Relaxed structures: BaPd2As2

One point defect at a time was put into BaPd2As2: As vacancy; Pd vacancy. The perfect cell has 25 atoms. Its lattice was held, and the atoms relaxed.

A neutral As vacancy in BaPd2As2 (I4/mmm), 25-atom cell, relaxed in r2SCAN:
{"group": "I4", "cell": {"a": 10.047, "c": 10.585}, "sites": [["As", "2a", 0, 0, 0.565], ["As", "8c", 0.0831, 0.7048, 0.319], ["As", "8c", 0.1046, 0.7019, 0.0601], ["Ba", "2a", 0, 0, 0.18], ["Ba", "8c", 0.0894, 0.7179, 0.7131], ["Pd", "4b", 0, 0.5, 0.4434], ["Pd", "8c", 0.106, 0.1894, 0.4408], ["Pd", "8c", 0.1205, 0.2514, 0.9763]]}

A neutral Pd vacancy in BaPd2As2 (I4/mmm), 25-atom cell, relaxed in r2SCAN:
{"group": "I-4", "cell": {"a": 10.047, "c": 10.585}, "sites": [["As", "4f", 0, 0.5, 0.6182], ["As", "8g", 0.1025, 0.207, 0.3782], ["As", "8g", 0.1027, 0.1998, 0.1219], ["Ba", "2c", 0, 0.5, 0.25], ["Ba", "8g", 0.0974, 0.1944, 0.741], ["Pd", "2a", 0, 0, 0], ["Pd", "8g", 0.0947, 0.7024, 0.002], ["Pd", "8g", 0.1036, 0.6976, 0.5036]]}

A neutral Pd vacancy in BaPd2As2 (I4/mmm), 25-atom cell, relaxed in PBE:
{"group": "I-4", "cell": {"a": 10.113, "c": 10.645}, "sites": [["As", "4f", 0, 0.5, 0.6179], ["As", "8g", 0.1018, 0.206, 0.3795], ["As", "8g", 0.1027, 0.2, 0.121], ["Ba", "2c", 0, 0.5, 0.25], ["Ba", "8g", 0.0979, 0.1949, 0.7422], ["Pd", "2a", 0, 0, 0], ["Pd", "8g", 0.0956, 0.7018, 0.0022], ["Pd", "8g", 0.1026, 0.6988, 0.5035]]}
